Relaxed structures: PtPdGe2

Films of PtPdGe2 with (010) faces were cut to different thicknesses. Each has the bulk's composition, and bare surfaces. Indices refer to the conventional cell of the ordered crystal (P21/m). The in-plane lattice was held at the bulk's, and all atoms relaxed.

The (010) surface of PtPdGe2 (P21/m), 3.6 Å film, relaxed in PBEsol (Quantum ESPRESSO):
8
Lattice="6.1223 -0.0006 0 -0.0121 5.7301 0 0 0 14.8225" pbc="T T F"
Ge -0.003 1.478 6.02
Ge 3.052 4.251 6.02
Pd 1.531 0 7.41
Pd 4.592 0 7.413
Pt 1.525 2.865 7.413
Pt 4.586 2.865 7.409
Ge 3.058 1.478 8.803
Ge -0.009 4.252 8.803

The (010) surface of PtPdGe2 (P21/m), 5.5 Å film, relaxed in PBEsol (Quantum ESPRESSO):
12
Lattice="6.1223 -0.0006 0 -0.0121 5.7301 0 0 0 16.6451" pbc="T T F"
Ge 0.402 1.832 6.522
Ge 2.645 4.651 6.542
Pt 4.268 2.8 6.706
Pd 4.925 5.676 6.669
Pd 1.2 0.06 8.323
Ge 3.514 1.076 8.323
Pt 1.825 2.907 8.323
Ge 5.656 3.978 8.323
Pt 4.268 2.8 9.939
Pd 4.925 5.676 9.976
Ge 0.402 1.832 10.123
Ge 2.645 4.651 10.104

The (010) surface of PtPdGe2 (P21/m), 7.3 Å film, relaxed in PBEsol (Quantum ESPRESSO):
16
Lattice="6.1223 -0.0006 0 -0.0121 5.7301 0 0 0 18.4676" pbc="T T F"
Ge 0.403 1.868 6.451
Ge 2.633 4.713 6.466
Pt 4.279 2.833 6.707
Pd 4.929 5.69 6.715
Pt 1.837 2.93 8.206
Pd 1.198 0.053 8.306
Ge 3.548 1.129 8.347
Ge 5.614 3.951 8.395
Ge 0.496 1.778 10.072
Ge 2.562 4.6 10.12
Pd 4.912 5.676 10.161
Pt 4.274 2.799 10.261
Pd 1.181 0.04 11.753
Pt 1.831 2.896 11.76
Ge 3.478 1.016 12.002
Ge 5.707 3.861 12.017
